Computed properties of BaSr2CaPd (P4/mmm)

The starting structure is a calculated one from the Alexandria database (agm001611643).

Structure relaxed by r2SCAN in our DFT code. Relaxed separately: PBEsol (our DFT code).

Computing times, on virtual CPUs of a shared AMD EPYC server
Method | k-points | One run
r2SCAN (our DFT code) | 7×7×7 | 47 s on 1 CPU
PBEsol (our DFT code) | 7×7×7 | 44 s on 1 CPU
MS2 (GPAW) | 7×7×7 | not given
MS-PBEl (VASP) | 7×7×7 | not given
HSE06 (our DFT code) | 6×6×6 | 88 s on 6 CPUs
HSE12s (our DFT code) | 6×6×6 | 86 s on 6 CPUs
One run is the wall time to compute the 5-atom cell from scratch, at fixed geometry with those k-points, plus any analysis of its bands, orbitals and charges, which differs between methods.

The plasma energy is the unscreened one, from the bands' slopes on the Fermi surface, which was sampled on a fine grid of its own, and not on the k-mesh. It is not the plasmon's energy, which is shifted by transitions between bands. Among metals that have been measured, Drude fits to optical data mostly come within 10% of such values for simple and noble metals. They are up to about 40% lower for transition metals and their compounds, and lower still for strongly correlated ones. The mean over directions is a root mean square. The resistivity is only the part that phonons cause in a perfect, ordered crystal, by the Boltzmann equation with harmonic phonons and no thermal expansion. In tests, half of 74 compounds measured 1.1 to 2 times r2SCAN's value, or 1.2 to 2.1 times PBEsol's, in part from their defects. A quarter measured more, carbides often several times as much, and a few about a third less than was computed. The mean over directions is the inverse of the mean conductivity, and is near a polycrystal's value.

The crystal is tetragonal (P4/mmm). Its primitive cell in extended XYZ format, in Å:
5
Lattice="6.1152 0 0 0 6.1152 0 0 0 5.8662" pbc="T T T"
Ca 3.058 3.058 0
Sr 0 3.058 2.933
Sr 3.058 0 2.933
Pd 3.058 3.058 2.933
Ba 0 0 0

Formation energy (eV/atom): r2SCAN gives −0.282, PBEsol gives −0.253
Volume per atom (Å³): r2SCAN gives 43.87, PBEsol gives 41.61
Resistivity from phonons at 300 K (mean over directions), in μΩ cm: r2SCAN gives 31.2, PBEsol gives 32.8
Drude plasma energy (mean over directions), in eV: r2SCAN gives 2.66, PBEsol gives 2.63

It has no band gap in r2SCAN. It has none in HSE06 or HSE12s either. With a finer grid through the Fermi surface, r2SCAN gives a Drude plasma energy (mean over directions) of 2.59 eV.

At 0 K, r2SCAN finds no imaginary vibration in a supercell of 40 atoms, though the machine-learned potential MACE-MPA-0 finds a vibration that is very soft or unstable.